Monoclinic NbVMoO8 from first principles

The starting structure is that of V2MoO8 (Cmm2), with 1/2 of the V replaced by Nb in one ordered arrangement.

Method
Structure relaxed by r2SCAN in the program VASP.

Computing times, on virtual CPUs of a shared AMD EPYC server
Method | k-points | One run
r2SCAN (VASP) | 7×7×7 | not given
rSCAN (VASP) | 7×7×7 | not given
PBE0 (Quantum ESPRESSO) | 4×4×4 | 77 min on 16 CPUs
One run is the wall time to compute the 11-atom cell from scratch, at fixed geometry with those k-points, plus any analysis of its bands, orbitals and charges, which differs between methods.

Properties
Property | r2SCAN
Formation energy (eV/atom) | −2.466

Stability
At 0 K, the machine-learned potential MACE-MPA-0 finds it unstable, with imaginary vibration at the zone centre (down to 124i cm⁻¹).

Structure
{"space_group": "Cm (No. 8)", "abc_angstrom": [20.008, 3.729, 3.962], "angles": [90, 90.59, 90], "sites": [["O", "2a", 0.4974, 0, 0.5462], ["O", "2a", 0.7949, 0, 0.0396], ["O", "2a", 0.5909, 0, 0.0504], ["O", "2a", 0.3144, 0, 0.5607], ["O", "2a", 0.215, 0, 0.0557], ["O", "2a", 0.6834, 0, 0.5522], ["O", "2a", 0.4024, 0, 0.0499], ["O", "2a", 0.9951, 0, 0.0489], ["V", "2a", 0.3179, 0, 0.9665], ["Nb", "2a", 0.689, 0, 0.0047], ["Mo", "2a", 0.4997, 0, 0.978]]}

Nb has 6 O at 1.80 to 2.17 Å; V has 5 O at 1.61 to 2.09 Å; Mo has 6 O at 1.71 to 2.25 Å.